Crystal record: In2Ga2SeS2Te (Cm)

In2Ga2SeS2Te was modelled from In2Ga2Se3Te (Cm; itself made from InSe by substitution) by replacing 66.7% of the Se by S in an ordered pattern.

How was it computed?
Structure relaxed by r2SCAN+D3(BJ) in our DFT code. Relaxed separately: the hybrid HSE06+D3(BJ) (our DFT code), rVV10 (our DFT code) and the machine-learned potential SevenNet-0+D3(BJ).

Computing times, on virtual CPUs of a shared AMD EPYC server
Method | k-points | One run
r2SCAN+D3(BJ) (our DFT code) | 6×4×6 | 94 s on 1 CPU
r2SCAN+D3(BJ) (VASP) | 6×4×6 | not given
rVV10 (our DFT code) | 6×4×6 | 66 s on 1 CPU
HSE06+D3(BJ) (our DFT code) | 4×3×4 | 69 s on 2 CPUs
SevenNet-0+D3(BJ) | n/a | under 1 s on 1 CPU
One run is the wall time to compute the 8-atom cell from scratch, at fixed geometry with those k-points, plus any analysis of its bands, orbitals and charges, which differs between methods. Semilocal runs correct the energies, forces and stresses of HSE06+D3(BJ) (our DFT code) for a coarse k-mesh, and a single run's time leaves them out.

Spin-orbit coupling is left out of the properties listed below, though the crystal holds Te. The formation energy's elemental references include the S8 molecule. HSE06+D3(BJ) (our DFT code): In tests on layered crystals, this functional made a layer's own lattice about 1% too small, and put the layers about 3% too close. The HSE06+D3(BJ) k-mesh is coarse, which can put its gap about 0.05 eV off.

What does the calculation predict?
Property | r2SCAN+D3(BJ) | HSE06+D3(BJ) | rVV10 | SevenNet-0+D3(BJ)
Band gap (eV) | 1.08 | 1.43 | 0.25 | n/a
Formation energy (eV/atom) | −0.638 | −0.607 | −0.518 | −0.523
Volume per atom (Å³) | 26.89 | 25.66 | 27.90 | 26.83
Bulk modulus (GPa) | n/a | 35 | 30 | 28
Harmonic-mean electron mass (m_e) | 0.172 | 0.170 | n/a | n/a
Harmonic-mean hole mass (m_e) | 0.31 | 0.29 | n/a | n/a

In r2SCAN+D3(BJ) the gap is direct.

What is known of its stability?
At 0 K, r2SCAN+D3(BJ) finds no imaginary vibration at the zone centre.

Where are the atoms?
The crystal is monoclinic (Cm). Its primitive cell in extended XYZ format, in Å:
8
Lattice="-3.8971 0 0 0 -6.7408 0.0428 1.9486 1.0903 8.1812" pbc="T T T"
Ga 0 -2.245 5.562
Ga 0 -2.153 8.04
S -1.949 -3.278 4.604
S -1.949 -1.237 1.038
Se 0 -0.201 4.152
In -1.949 -5.685 5.437
In -1.949 1.008 8.13
Te 0 -4.338 1.258